Magnetic moments of TiTaFe4 (P3m1)

The starting structure is Materials Project mp-1217934.

Method
VASP relaxed the atoms and the lattice in PBE, with PBE PAW potentials (Ti_pv, Fe_pv, Ta_pv), a 520 eV cutoff, Gaussian smearing of 0.1 eV and 7×7×2 k-points along the computed cell's own vectors. The spins are collinear and spin–orbit coupling is left out, so no moment has an orbital part. An atom's moment is the part within a sphere round it, so the atoms' moments needn't add up to the cell's. In a test, such moments on V to Ni lay typically 0.2 to 0.4 μB from measured ordered moments. In a test, a search of spin orders like the one below ended with antiparallel spins for three in four known antiferromagnets, and with parallel ones for seven in eight ferromagnets.

Computing times, on virtual CPUs of a shared Intel Xeon server
Method | k-points | Work | Runs | Total CPU time
PBE (VASP) | 7×7×2 | 1 cell of 24 atoms, relaxed | 10 | 39 h
A total includes any relaxation, mostly from another method's geometry, and further runs for band edges, spin states, other properties or references, whose cells and meshes can differ.

The relaxed crystal lies within 0.1 Å of the higher symmetry P-3m1. In a test of crystals so near a higher symmetry, about one in twenty had stopped over 1 meV per atom short of its minimum. The PBE formation energy is against the pure elements, each relaxed by the same method, and has no fitted corrections. In a test on known compounds, such values lay typically 0.05 eV per atom from measured enthalpies, and over 0.18 in one case of ten. It doesn't show whether the crystal is stable against other compounds.

Results
Net spin moment of the 24-atom cell: PBE gives 0.00 μB
Formation energy: PBE gives −0.248 eV/atom
Volume: PBE gives 12.83 Å³ per atom

In PBE the state given has antiparallel spins that cancel, and no gap or one of under 0.1 eV. Its spins started with sizes of 3 μB on Fe. The cell was doubled to hold this order. The crystal was first relaxed from a start with parallel spins, and two other patterns of signs were then tried at that geometry. The lower lay 4 meV per atom of Fe below the first state, so it was relaxed in its turn and is the one given. The first had antiparallel spins that don't cancel, with a net moment of 18.64 μB for this cell. So small a difference leaves the true order open. The relaxation kept the symmetry of the atoms and their starting spins. Any distortions of under 0.02 Å were then averaged out. The crystal started in the space group P-3m1 and ended in P3m1. That change may belong to this one state at 0 K, and need not be seen in a sample.

Structure
The crystal is trigonal (P3m1). Its 24-atom cell in JSON:
{"lattice_angstrom": [[4.7679, 0.0, 0.0], [-2.384, 4.1291, 0.0], [0.0, 0.0, 15.6372]], "species": ["Ti", "Ti", "Ti", "Ti", "Fe", "Fe", "Fe", "Fe", "Fe", "Fe", "Fe", "Fe", "Fe", "Fe", "Fe", "Fe", "Fe", "Fe", "Fe", "Fe", "Ta", "Ta", "Ta", "Ta"], "fractional": [[0.6667, 0.3333, 0.4703], [0.3333, 0.6667, 0.03], [0.6667, 0.3333, 0.9703], [0.3333, 0.6667, 0.53], [0.0, 0.0, 0.2508], [0.0, 0.0, 0.9998], [0.8307, 0.1693, 0.1245], [0.8307, 0.6614, 0.1245], [0.3386, 0.1693, 0.1245], [0.1695, 0.8305, 0.375], [0.1695, 0.339, 0.375], [0.661, 0.8305, 0.375], [0.0, 0.0, 0.7508], [0.0, 0.0, 0.4998], [0.8307, 0.1693, 0.6245], [0.8307, 0.6614, 0.6245], [0.3386, 0.1693, 0.6245], [0.1695, 0.8305, 0.875], [0.1695, 0.339, 0.875], [0.661, 0.8305, 0.875], [0.3333, 0.6667, 0.2178], [0.6667, 0.3333, 0.2827], [0.3333, 0.6667, 0.7178], [0.6667, 0.3333, 0.7827]]}

Spin moments in μB, in the same order of atoms:
PBE: 0.45 −0.50 −0.45 0.50 0.85 1.52 1.59 1.59 1.59 −1.46 −1.46 −1.46 −0.85 −1.52 −1.59 −1.59 −1.59 1.46 1.46 1.46 −0.11 0.10 0.11 −0.10